Monoclinic PbAuBiSe3 from first principles

PbAuBiSe3 was derived from BaAuBiSe3 (P21/m) by replacing Ba by Pb. Relaxed with PBEsol (VASP) in place of PBEsol (GPAW), this cell has proportions that differ by 6%, so its geometry is uncertain.

We optimised the atoms and lattice with plane-wave PBEsol in GPAW, keeping the symmetry. For comparison we relaxed it with the machine-learned potential PET-OMat-S and r2SCAN (VASP).

Computing times, on virtual CPUs of a shared Intel Xeon server
Method | k-points | One run
PBEsol (GPAW) | 4×8×4 | 3.4 min on 8 CPUs
TM (VASP) | 4×8×4 | not given
r2SCAN (VASP) | 4×8×4 | not given
r2SCAN (GPAW) | 4×8×4 | 7.6 min on 8 CPUs
HSE06 (VASP) | 2×4×2 | not given
PET-OMat-S | n/a | under 1 s on 1 CPU
One run is the wall time to compute the 12-atom cell from scratch, at fixed geometry with those k-points, plus any analysis of its bands, orbitals and charges, which differs between methods.

The density of states is a broadened average over interpolated bands, and can be 20% or more from the value at the Fermi level itself.

Property | PBEsol | PET-OMat-S | r2SCAN
Formation energy (eV/atom) | −0.278 | −0.314 | n/a
Volume per atom (Å³) | 26.68 | 28.94 | 27.93
Bulk modulus (GPa) | n/a | 18 | n/a
Density of states within 0.4 eV of E_F (states/eV per atom) | 0.25 | n/a | 0.22

It has no band gap in PBEsol.

At 0 K, PET-OMat-S finds no imaginary vibration in a supercell of 24 atoms.

The crystal is monoclinic (P21/m). Its primitive cell in fractional coordinates:
a, b, c = 8.36, 4.221, 9.301 Å; α, β, γ = 90°, 102.69°, 90°
Se 0.0975 0.75 0.8657
Se 0.9025 0.25 0.1343
Se 0.5752 0.75 0.8363
Se 0.4248 0.25 0.1637
Se 0.7243 0.75 0.4826
Se 0.2757 0.25 0.5174
Pb 0.1634 0.75 0.1951
Pb 0.8366 0.25 0.8049
Au 0.1085 0.75 0.5129
Au 0.8915 0.25 0.4871
Bi 0.6615 0.75 0.1652
Bi 0.3385 0.25 0.8348